Relaxed structures: Ti3WAl2

One point defect at a time was put into Ti3WAl2: W vacancy; Ti-on-W antisite; He interstitial. The perfect cell has 24 atoms. Its lattice was held, and the atoms relaxed.

Ti3WAl2 (P4/mmm), relaxed in r2SCAN+D3(BJ)-ATM:
{"group": "P4/mmm", "cell": {"a": 3.223, "c": 9.192}, "sites": [["Al", "2h", 0.5, 0.5, 0.174], ["Ti", "1a", 0, 0, 0], ["Ti", "2g", 0, 0, 0.3419], ["W", "1d", 0.5, 0.5, 0.5]]}

A neutral W vacancy in Ti3WAl2 (P4/mmm), 24-atom cell, relaxed in r2SCAN:
{"group": "I4/mmm", "cell": {"a": 6.471, "c": 18.461}, "sites": [["Al", "4e", 0, 0, 0.1592], ["Al", "4e", 0, 0, 0.3329], ["Al", "8g", 0, 0.5, 0.1614], ["Ti", "8f", 0.25, 0.25, 0.25], ["Ti", "16m", 0.2441, 0.2441, 0.4234], ["W", "2a", 0, 0, 0], ["W", "4c", 0, 0.5, 0]]}

A neutral W vacancy in Ti3WAl2 (P4/mmm), 24-atom cell, relaxed in PBEsol:
{"group": "I4/mmm", "cell": {"a": 6.423, "c": 18.381}, "sites": [["Al", "4e", 0, 0, 0.1592], ["Al", "4e", 0, 0, 0.3333], ["Al", "8g", 0, 0.5, 0.1615], ["Ti", "8f", 0.25, 0.25, 0.25], ["Ti", "16m", 0.2443, 0.2443, 0.4237], ["W", "2a", 0, 0, 0], ["W", "4c", 0, 0.5, 0]]}

A neutral W vacancy in Ti3WAl2 (P4/mmm), 24-atom cell, relaxed in r2SCAN+D3(BJ)-ATM:
{"group": "I4/mmm", "cell": {"a": 6.446, "c": 18.383}, "sites": [["Al", "4e", 0, 0, 0.1594], ["Al", "4e", 0, 0, 0.3328], ["Al", "8g", 0, 0.5, 0.1616], ["Ti", "8f", 0.25, 0.25, 0.25], ["Ti", "16m", 0.244, 0.244, 0.4231], ["W", "2a", 0, 0, 0], ["W", "4c", 0, 0.5, 0]]}

A neutral Ti-on-W antisite in Ti3WAl2 (P4/mmm), 24-atom cell, relaxed in r2SCAN:
{"group": "I4/mmm", "cell": {"a": 6.471, "c": 18.461}, "sites": [["Al", "4e", 0, 0, 0.1653], ["Al", "4e", 0, 0, 0.3379], ["Al", "8g", 0, 0.5, 0.1631], ["Ti", "2b", 0, 0, 0.5], ["Ti", "8f", 0.25, 0.25, 0.25], ["Ti", "16m", 0.2459, 0.2459, 0.0797], ["W", "2a", 0, 0, 0], ["W", "4c", 0, 0.5, 0]]}

A neutral Ti-on-W antisite in Ti3WAl2 (P4/mmm), 24-atom cell, relaxed in PBEsol:
{"group": "I4/mmm", "cell": {"a": 6.423, "c": 18.381}, "sites": [["Al", "4e", 0, 0, 0.165], ["Al", "4e", 0, 0, 0.338], ["Al", "8g", 0, 0.5, 0.1631], ["Ti", "2b", 0, 0, 0.5], ["Ti", "8f", 0.25, 0.25, 0.25], ["Ti", "16m", 0.2464, 0.2464, 0.0791], ["W", "2a", 0, 0, 0], ["W", "4c", 0, 0.5, 0]]}

A neutral Ti-on-W antisite in Ti3WAl2 (P4/mmm), 24-atom cell, relaxed in r2SCAN+D3(BJ)-ATM:
{"group": "I4/mmm", "cell": {"a": 6.446, "c": 18.383}, "sites": [["Al", "4e", 0, 0, 0.1654], ["Al", "4e", 0, 0, 0.3377], ["Al", "8g", 0, 0.5, 0.1632], ["Ti", "2b", 0, 0, 0.5], ["Ti", "8f", 0.25, 0.25, 0.25], ["Ti", "16m", 0.2461, 0.2461, 0.0799], ["W", "2a", 0, 0, 0], ["W", "4c", 0, 0.5, 0]]}

A neutral He interstitial in Ti3WAl2 (P4/mmm), 24-atom cell, relaxed in r2SCAN:
{"group": "Immm", "cell": {"a": 6.471, "b": 6.471, "c": 18.461}, "sites": [["Al", "8m", 0.2343, 0.5, 0.0912], ["Al", "8m", 0.2347, 0, 0.0879], ["He", "2c", 0, 0, 0.5], ["Ti", "4g", 0, 0.2583, 0], ["Ti", "4h", 0, 0.2764, 0.5], ["Ti", "8l", 0, 0.2474, 0.1758], ["Ti", "8l", 0, 0.2509, 0.3321], ["W", "8m", 0.2499, 0.5, 0.2494]]}

A neutral He interstitial in Ti3WAl2 (P4/mmm), 24-atom cell, relaxed in PBEsol:
{"group": "Immm", "cell": {"a": 6.423, "b": 6.423, "c": 18.381}, "sites": [["Al", "8m", 0.2346, 0, 0.0881], ["Al", "8m", 0.2362, 0.5, 0.0908], ["He", "2c", 0, 0, 0.5], ["Ti", "4g", 0, 0.2582, 0], ["Ti", "4h", 0, 0.2787, 0.5], ["Ti", "8l", 0, 0.2481, 0.176], ["Ti", "8l", 0, 0.2512, 0.3314], ["W", "8m", 0.25, 0, 0.2505]]}

A neutral He interstitial in Ti3WAl2 (P4/mmm), 24-atom cell, relaxed in r2SCAN+D3(BJ)-ATM:
{"group": "Immm", "cell": {"a": 6.446, "b": 6.446, "c": 18.383}, "sites": [["Al", "8m", 0.2346, 0.5, 0.091], ["Al", "8m", 0.2348, 0, 0.0876], ["He", "2c", 0, 0, 0.5], ["Ti", "4g", 0, 0.2583, 0], ["Ti", "4h", 0, 0.2759, 0.5], ["Ti", "8l", 0, 0.2475, 0.1755], ["Ti", "8l", 0, 0.251, 0.3323], ["W", "8m", 0.2499, 0.5, 0.2493]]}
